Relaxed structures: Cr2GaC

In Cr2GaC, one Ga atom in 8 was replaced by Be or Re. All runs used one cell of 32 atoms, in which the atoms and the lattice relaxed.

Be substituting for Ga in Cr2GaC (P63/mmc), 1 in 8, relaxed in r2SCAN (doubtful: the cells may be in different spin or electronic states, so their differences needn't come from the stated change):
{"group": "P-6m2", "cell": {"a": 5.667, "c": 12.364}, "sites": [["Be", "1a", 0, 0, 0], ["C", "2h", "1/3", "2/3", 0.247], ["C", "6n", 0.3331, 0.1665, 0.2487], ["Cr", "2g", 0, 0, 0.3344], ["Cr", "2i", "2/3", "1/3", 0.1643], ["Cr", "6n", 0.0015, 0.5007, 0.3343], ["Cr", "6n", 0.1653, 0.3305, 0.1622], ["Ga", "1f", "2/3", "1/3", 0.5], ["Ga", "3j", 0.5014, 0.0028, 0], ["Ga", "3k", 0.1668, 0.3337, 0.5]]}

Be substituting for Ga in Cr2GaC (P63/mmc), 1 in 8, relaxed in PBEsol (doubtful: the cells may be in different spin or electronic states, so their differences needn't come from the stated change):
{"group": "P-6m2", "cell": {"a": 5.633, "c": 12.342}, "sites": [["Be", "1a", 0, 0, 0], ["C", "2h", "1/3", "2/3", 0.2469], ["C", "6n", 0.3331, 0.1665, 0.2488], ["Cr", "2g", 0, 0, 0.3345], ["Cr", "2i", "2/3", "1/3", 0.1641], ["Cr", "6n", 0.0016, 0.5008, 0.3342], ["Cr", "6n", 0.1651, 0.3303, 0.1621], ["Ga", "1f", "2/3", "1/3", 0.5], ["Ga", "3j", 0.5011, 0.0022, 0], ["Ga", "3k", 0.1669, 0.3338, 0.5]]}

Be substituting for Ga in Cr2GaC (P63/mmc), 1 in 8, relaxed in r2SCAN+rVV10 (doubtful: the cells may be in different spin or electronic states, so their differences needn't come from the stated change):
{"group": "P-6m2", "cell": {"a": 5.652, "c": 12.337}, "sites": [["Be", "1a", 0, 0, 0], ["C", "2h", "1/3", "2/3", 0.247], ["C", "6n", 0.333, 0.1665, 0.2487], ["Cr", "2g", 0, 0, 0.3347], ["Cr", "2i", "2/3", "1/3", 0.164], ["Cr", "6n", 0.0015, 0.5007, 0.3346], ["Cr", "6n", 0.1652, 0.3305, 0.1618], ["Ga", "1f", "2/3", "1/3", 0.5], ["Ga", "3j", 0.5014, 0.0028, 0], ["Ga", "3k", 0.1668, 0.3337, 0.5]]}

Be substituting for Ga in Cr2GaC (P63/mmc), 1 in 8, relaxed in HSE06 (doubtful: the cells may be in different spin or electronic states, so their differences needn't come from the stated change):
{"group": "P-6m2", "cell": {"a": 5.646, "c": 12.209}, "sites": [["Be", "1a", 0, 0, 0], ["C", "2h", "1/3", "2/3", 0.2467], ["C", "6n", 0.3329, 0.1665, 0.2482], ["Cr", "2g", 0, 0, 0.3336], ["Cr", "2i", "2/3", "1/3", 0.1641], ["Cr", "6n", 0.0013, 0.5006, 0.3337], ["Cr", "6n", 0.1655, 0.3309, 0.1618], ["Ga", "1f", "2/3", "1/3", 0.5], ["Ga", "3j", 0.5013, 0.0027, 0], ["Ga", "3k", 0.1667, 0.3335, 0.5]]}

Be substituting for Ga in Cr2GaC (P63/mmc), 1 in 8, relaxed in HISS (doubtful: the cells may be in different spin or electronic states, so their differences needn't come from the stated change):
{"group": "P-6m2", "cell": {"a": 5.615, "c": 12.156}, "sites": [["Be", "1a", 0, 0, 0], ["C", "2h", "1/3", "2/3", 0.2465], ["C", "6n", 0.334, 0.167, 0.2487], ["Cr", "2g", 0, 0, 0.3339], ["Cr", "2i", "2/3", "1/3", 0.1665], ["Cr", "6n", 0.0031, 0.5015, 0.3344], ["Cr", "6n", 0.1658, 0.3316, 0.162], ["Ga", "1f", "2/3", "1/3", 0.5], ["Ga", "3j", 0.5052, 0.0103, 0], ["Ga", "3k", 0.1666, 0.3332, 0.5]]}

Re substituting for Ga in Cr2GaC (P63/mmc), 1 in 8, spin-polarized, relaxed in r2SCAN (doubtful):
{"group": "P-6m2", "cell": {"a": 5.819, "c": 12.69}, "sites": [["C", "2h", "1/3", "2/3", 0.2506], ["C", "6n", 0.3365, 0.1683, 0.2529], ["Cr", "2g", 0, 0, 0.3353], ["Cr", "2i", "2/3", "1/3", 0.16], ["Cr", "6n", 0.164, 0.3281, 0.1662], ["Cr", "6n", 0.5002, 0.0003, 0.3348], ["Ga", "1f", "2/3", "1/3", 0.5], ["Ga", "3j", 0.0001, 0.5001, 0], ["Ga", "3k", 0.1673, 0.3345, 0.5], ["Re", "1a", 0, 0, 0]]}

Re substituting for Ga in Cr2GaC (P63/mmc), 1 in 8, spin-polarized, relaxed in PBEsol (doubtful: the cells may be in different spin or electronic states, so their differences needn't come from the stated change):
{"group": "P-6m2", "cell": {"a": 5.635, "c": 12.509}, "sites": [["C", "2h", "1/3", "2/3", 0.2493], ["C", "6n", 0.3354, 0.1677, 0.252], ["Cr", "2g", 0, 0, 0.3365], ["Cr", "2i", "2/3", "1/3", 0.1668], ["Cr", "6n", 0.0029, 0.5014, 0.3355], ["Cr", "6n", 0.163, 0.3261, 0.1665], ["Ga", "1f", "2/3", "1/3", 0.5], ["Ga", "3j", 0.5003, 0.0006, 0], ["Ga", "3k", 0.1669, 0.3339, 0.5], ["Re", "1a", 0, 0, 0]]}

Re substituting for Ga in Cr2GaC (P63/mmc), 1 in 8, spin-polarized, relaxed in r2SCAN+rVV10 (doubtful):
{"group": "P-6m2", "cell": {"a": 5.755, "c": 12.598}, "sites": [["C", "2h", "1/3", "2/3", 0.2463], ["C", "6n", 0.3328, 0.1664, 0.2523], ["Cr", "2g", 0, 0, 0.3395], ["Cr", "2i", "2/3", "1/3", 0.1705], ["Cr", "6n", 0.0056, 0.5028, 0.3347], ["Cr", "6n", 0.1604, 0.3208, 0.1619], ["Ga", "1f", "2/3", "1/3", 0.5], ["Ga", "3j", 0.503, 0.006, 0], ["Ga", "3k", 0.1671, 0.3343, 0.5], ["Re", "1a", 0, 0, 0]]}
